Relaxed structures: Ru3Co2Ga5

Biaxial strain was applied to Ru3Co2Ga5 in the (0001) plane. Positive strain is tensile. Indices refer to the conventional cell of the ordered crystal (R-3m). On the cubic axes of the simpler crystal in which Co and Ru aren't told apart, (0001) is of the type {111}. The atoms and the rest of the lattice relaxed, so that the only stress is the imposed one.

Ru3Co2Ga5 (R-3m), -1.5% biaxial strain in the (0001) plane, relaxed in PBE (Quantum ESPRESSO):
{"group": "R-3m", "cell": {"a": 4.136, "c": 26.252}, "sites": [["Co", "6c", 0, 0, 0.1977], ["Ga", "3b", 0, 0, 0.5], ["Ga", "6c", 0, 0, 0.1029], ["Ga", "6c", 0, 0, 0.299], ["Ru", "3a", 0, 0, 0], ["Ru", "6c", 0, 0, 0.4042]]}

Ru3Co2Ga5 (R-3m), +1.5% biaxial strain in the (0001) plane, relaxed in PBE (Quantum ESPRESSO):
{"group": "R-3m", "cell": {"a": 4.262, "c": 25.579}, "sites": [["Co", "6c", 0, 0, 0.1984], ["Ga", "3b", 0, 0, 0.5], ["Ga", "6c", 0, 0, 0.1023], ["Ga", "6c", 0, 0, 0.2989], ["Ru", "3a", 0, 0, 0], ["Ru", "6c", 0, 0, 0.4029]]}

Ru3Co2Ga5 (R-3m), +3% biaxial strain in the (0001) plane, relaxed in PBE (Quantum ESPRESSO):
{"group": "R-3m", "cell": {"a": 4.325, "c": 25.347}, "sites": [["Co", "6c", 0, 0, 0.1986], ["Ga", "3b", 0, 0, 0.5], ["Ga", "6c", 0, 0, 0.1021], ["Ga", "6c", 0, 0, 0.2987], ["Ru", "3a", 0, 0, 0], ["Ru", "6c", 0, 0, 0.4025]]}

Ru3Co2Ga5 (R-3m), +3% biaxial strain in the (0001) plane, other dimensions held, relaxed in PBE (Quantum ESPRESSO):
{"group": "R-3m", "cell": {"a": 4.325, "c": 25.874}, "sites": [["Co", "6c", 0, 0, 0.1983], ["Ga", "3b", 0, 0, 0.5], ["Ga", "6c", 0, 0, 0.102], ["Ga", "6c", 0, 0, 0.299], ["Ru", "3a", 0, 0, 0], ["Ru", "6c", 0, 0, 0.4031]]}
